Trigonal Ni4GeS4Se from first principles

Ni4GeS4Se was modelled from Sn4GeS4Se (R3m; itself made from Sn4GeSeTe4 by substitution) by replacing Sn by Ni.

How was it computed?
Structure relaxed by r2SCAN in the program VASP. Relaxed separately: PBEsol (VASP), the machine-learned potential PET-OMat-S and N12 (VASP).

Computing times, on virtual CPUs of a shared Intel Xeon server
Method | k-points | One run
r2SCAN (VASP) | 10×10×10 | 5.7 min on 12 CPUs
PBEsol (VASP) | 10×10×10 | 2.7 min on 4 CPUs
N12 (VASP) | 10×10×10 | 6.1 min on 2 CPUs
HSE06 (VASP) | 5×5×5 | 27 min on 16 CPUs
PET-OMat-S | n/a | under 1 s on 1 CPU
One run is the wall time to compute the 10-atom cell from scratch, at fixed geometry with those k-points, plus any analysis of its bands, orbitals and charges, which differs between methods.

The properties listed below are for a state with no moment on Ni. The formation energy's elemental references include the S8 molecule. N12 is a nonseparable gradient functional of the Minnesota family, fitted to molecules and solids. The density of states is a broadened average over interpolated bands, and can be 20% or more from the value at the Fermi level itself.

What does the calculation predict?
Method | Formation energy (eV/atom) | Volume per atom (Å³) | Bulk modulus (GPa) | Density of states at E_F (states/eV per atom)
r2SCAN | −0.234 | 14.37 | n/a | 0.62
PBEsol | −0.258 | 13.93 | n/a | 0.61
PET-OMat-S | −0.160 | 14.66 | 101 | n/a
N12 | −0.149 | 13.70 | n/a | 0.60

It has no band gap in r2SCAN.

What is known of its stability?
At 0 K, PET-OMat-S finds a vibration that is very soft or unstable.

Where are the atoms?
data_Ni4GeS4Se
_symmetry_space_group_name_H-M 'R3m'
_symmetry_Int_Tables_number 160
_cell_length_a 3.444
_cell_length_b 3.444
_cell_length_c 41.976
_cell_angle_alpha 90
_cell_angle_beta 90
_cell_angle_gamma 120
loop_
_atom_site_label
_atom_site_fract_x
_atom_site_fract_y
_atom_site_fract_z
S1 0 0 0.8954
S2 0 0 0.4993
S3 0 0 0.1036
S4 0 0 0.7079
Ge1 0 0 0.0031
Se1 0 0 0.2934
Ni1 0 0 0.5926
Ni2 0 0 0.1972
Ni3 0 0 0.8013
Ni4 0 0 0.406